Relaxed structures: TiMoN

Films of TiMoN with (11-20) faces were cut to different thicknesses. Each has the bulk's composition, and bare surfaces. The in-plane lattice was held at the bulk's, and all atoms relaxed.

The (11-20) surface of TiMoN (P3m1), 4.5 Å film, relaxed in PBEsol (VASP):
9
Lattice="4.626 0 0 0 5.1838 0 0 0 15.9908" pbc="T T F"
N 2.284 2.551 6.527
Ti 1.198 0.998 6.55
Mo 3.458 4.176 6.809
N 2.201 0.131 7.995
Mo 3.577 1.697 7.995
Ti 1.159 3.458 7.995
Mo 3.458 4.176 9.182
Ti 1.198 0.998 9.441
N 2.284 2.551 9.464

The (11-20) surface of TiMoN (P3m1), 6.0 Å film, relaxed in PBEsol (VASP):
12
Lattice="4.626 0 0 0 5.1838 0 0 0 17.4861" pbc="T T F"
N 2.304 2.569 6.529
Ti 1.167 1.011 6.58
Mo 3.493 4.161 6.778
Ti 1.148 3.502 7.946
N 2.244 0.054 7.958
Mo 3.521 1.662 7.988
Ti 1.148 0.91 9.54
N 2.244 2.646 9.528
Mo 3.521 4.254 9.498
Mo 3.493 1.569 10.709
Ti 1.167 3.603 10.906
N 2.304 5.161 10.957

The (11-20) surface of TiMoN (P3m1), 7.5 Å film, relaxed in PBEsol (VASP):
15
Lattice="4.626 0 0 0 5.1838 0 0 0 18.9815" pbc="T T F"
N 2.292 2.585 6.482
Ti 1.214 1.002 6.564
Mo 3.489 4.156 6.778
N 2.263 0.038 7.972
Mo 3.508 1.718 8.002
Ti 1.146 3.465 7.955
Ti 1.167 0.866 9.491
N 2.26 2.58 9.491
Mo 3.448 4.318 9.491
N 2.263 0.038 11.009
Mo 3.508 1.718 10.98
Ti 1.146 3.465 11.027
Mo 3.489 4.156 12.204
Ti 1.214 1.002 12.417
N 2.292 2.585 12.5
